Relaxed structures: MgF2

In MgF2, every Mg atom was replaced by Ca, Zn or Cd. Each began in the structure of MgF2, and the atoms and the lattice relaxed within its symmetry.

MgF2 (P42/mnm), relaxed in PBE (Quantum ESPRESSO):
{"group": "P4_2/mnm", "cell": {"a": 4.697, "c": 3.094}, "sites": [["F", "4f", 0.1965, 0.8035, 0.5], ["Mg", "2a", 0, 0, 0]]}

MgF2 (P42/mnm), relaxed in PBE+U (VASP):
{"group": "P4_2/mnm", "cell": {"a": 4.685, "c": 3.084}, "sites": [["F", "4f", 0.1966, 0.8034, 0.5], ["Mg", "2a", 0, 0, 0]]}

CaF2 (P42/mnm), relaxed in PBE (Quantum ESPRESSO):
{"group": "P4_2/mnm", "cell": {"a": 5.236, "c": 3.584}, "sites": [["Ca", "2a", 0, 0, 0], ["F", "4f", 0.1928, 0.8072, 0.5]]}

CaF2 (P42/mnm), relaxed in PBE+U (VASP):
{"group": "P4_2/mnm", "cell": {"a": 5.232, "c": 3.581}, "sites": [["Ca", "2a", 0, 0, 0], ["F", "4f", 0.1929, 0.8071, 0.5]]}

ZnF2 (P42/mnm), relaxed in PBE+U (VASP):
{"group": "P4_2/mnm", "cell": {"a": 4.73, "c": 3.114}, "sites": [["F", "4f", 0.1962, 0.8038, 0.5], ["Zn", "2a", 0, 0, 0]]}

CdF2 (P42/mnm), relaxed in PBE (Quantum ESPRESSO):
{"group": "P4_2/mnm", "cell": {"a": 5.208, "c": 3.562}, "sites": [["Cd", "2a", 0, 0, 0], ["F", "4f", 0.1931, 0.8069, 0.5]]}

CdF2 (P42/mnm), relaxed in PBE+U (VASP):
{"group": "P4_2/mnm", "cell": {"a": 5.211, "c": 3.565}, "sites": [["Cd", "2a", 0, 0, 0], ["F", "4f", 0.1932, 0.8068, 0.5]]}
